Relaxed structures: Cs2SnI6

One point defect at a time was put into Cs2SnI6: Sn vacancy; Cs vacancy; Cs interstitial. The perfect cell has 36 atoms. Its lattice was held, and the atoms relaxed.

A neutral Sn vacancy in Cs2SnI6 (Fm-3m), 36-atom cell, spin-polarized, relaxed in PBE:
{"group": "Pm-3m", "cell": {"a": 12.043}, "sites": [["Cs", "8g", 0.2445, 0.2445, 0.2445], ["I", "6e", 0, 0, 0.2401], ["I", "6f", 0.2409, 0.5, 0.5], ["I", "12h", 0, 0.2572, 0.5], ["Sn", "3c", 0, 0.5, 0.5]]}

A neutral Cs vacancy in Cs2SnI6 (Fm-3m), 36-atom cell, spin-polarized, relaxed in PBE:
{"group": "P-43m", "cell": {"a": 12.043}, "sites": [["Cs", "1a", 0, 0, 0], ["Cs", "3c", 0, 0.5, 0.5], ["Cs", "3d", 0, 0, 0.5], ["I", "12i", 0.0068, 0.2477, 0.7523], ["I", "12i", 0.2463, 0.2463, 0.5103], ["Sn", "4e", 0.2498, 0.2498, 0.7502]]}

A neutral Cs interstitial in Cs2SnI6 (Fm-3m), 36-atom cell, relaxed in PBE:
37
Lattice="-8.5156 0 8.5156 8.5156 0 8.5156 0 12.0429 0" pbc="T T T"
I 2.107 0.053 2.133
I 2.071 6.034 2.227
Cs 0.141 2.879 3.923
Cs -0.137 9.333 3.874
Sn 4.176 6.143 4.228
I -4.306 3.132 4.321
I 3.568 8.902 4.799
I -1.606 6.081 5.309
I 2.295 5.255 6.325
I 2.08 -0.001 6.513
I -5.68 6.15 6.701
I -1.737 1.253 6.905
I -0.762 9.246 7.63
Cs 4.577 2.748 8.159
Cs 4.671 9.155 8.387
Sn 8.487 0.031 8.513
Cs -4.821 2.856 8.515
I -8.456 9.069 8.547
Cs -4.509 9.483 8.454
I 8.429 3.062 8.578
Cs -0.75 4.929 8.573
Sn 0.103 11.826 8.678
I 1.234 2.25 9.819
I 5.606 5.912 10.114
I 1.938 10.53 10.441
I 6.332 0.063 10.594
I -2.001 11.852 10.686
I -2.453 7.202 10.775
I 1.627 6.139 11.308
I -3.652 3.357 12.161
Sn 4.225 6.027 12.647
I 4.335 8.954 12.685
Cs -0.086 9.094 13.231
Cs 0.12 3.088 13.319
I -2.194 6.113 14.76
I -2.069 12.041 14.836
I 2.098 0.074 14.876
